Relaxed structures: TaWS2Se2

Biaxial strain was applied to TaWS2Se2 in the (0001) plane. Positive strain is tensile. The atoms and the rest of the lattice relaxed, so that the only stress is the imposed one.

TaWS2Se2 (P3m1), -3% biaxial strain in the (0001) plane, relaxed in PBE+D3(BJ) (GPAW):
{"group": "P3m1", "cell": {"a": 3.19, "c": 12.448}, "sites": [["S", "1b", "1/3", "2/3", 0.6219], ["S", "1c", "2/3", "1/3", 0.116], ["Se", "1b", "1/3", "2/3", 0.8852], ["Se", "1c", "2/3", "1/3", 0.3869], ["Ta", "1b", "1/3", "2/3", 0.2437], ["W", "1c", "2/3", "1/3", 0.7463]]}

TaWS2Se2 (P3m1), -1.5% biaxial strain in the (0001) plane, relaxed in PBE+D3(BJ) (GPAW):
{"group": "P3m1", "cell": {"a": 3.239, "c": 12.39}, "sites": [["S", "1b", "1/3", "2/3", 0.6227], ["S", "1c", "2/3", "1/3", 0.1171], ["Se", "1b", "1/3", "2/3", 0.8842], ["Se", "1c", "2/3", "1/3", 0.3862], ["Ta", "1b", "1/3", "2/3", 0.2439], ["W", "1c", "2/3", "1/3", 0.746]]}

TaWS2Se2 (P3m1), +1.5% biaxial strain in the (0001) plane, relaxed in PBE+D3(BJ) (GPAW):
{"group": "P3m1", "cell": {"a": 3.338, "c": 12.294}, "sites": [["S", "1b", "1/3", "2/3", 0.6243], ["S", "1c", "2/3", "1/3", 0.1192], ["Se", "1b", "1/3", "2/3", 0.8821], ["Se", "1c", "2/3", "1/3", 0.3847], ["Ta", "1b", "1/3", "2/3", 0.2439], ["W", "1c", "2/3", "1/3", 0.7457]]}

TaWS2Se2 (P3m1), +3% biaxial strain in the (0001) plane, relaxed in PBE+D3(BJ) (GPAW):
{"group": "P3m1", "cell": {"a": 3.387, "c": 12.242}, "sites": [["S", "1b", "1/3", "2/3", 0.6251], ["S", "1c", "2/3", "1/3", 0.1202], ["Se", "1b", "1/3", "2/3", 0.8813], ["Se", "1c", "2/3", "1/3", 0.384], ["Ta", "1b", "1/3", "2/3", 0.2439], ["W", "1c", "2/3", "1/3", 0.7455]]}

TaWS2Se2 (P3m1), +3% biaxial strain in the (0001) plane, other dimensions held, relaxed in PBE+D3(BJ) (GPAW):
{"group": "P3m1", "cell": {"a": 3.387, "c": 12.342}, "sites": [["S", "1b", "1/3", "2/3", 0.626], ["S", "1c", "2/3", "1/3", 0.121], ["Se", "1b", "1/3", "2/3", 0.8804], ["Se", "1c", "2/3", "1/3", 0.383], ["Ta", "1b", "1/3", "2/3", 0.2438], ["W", "1c", "2/3", "1/3", 0.7457]]}
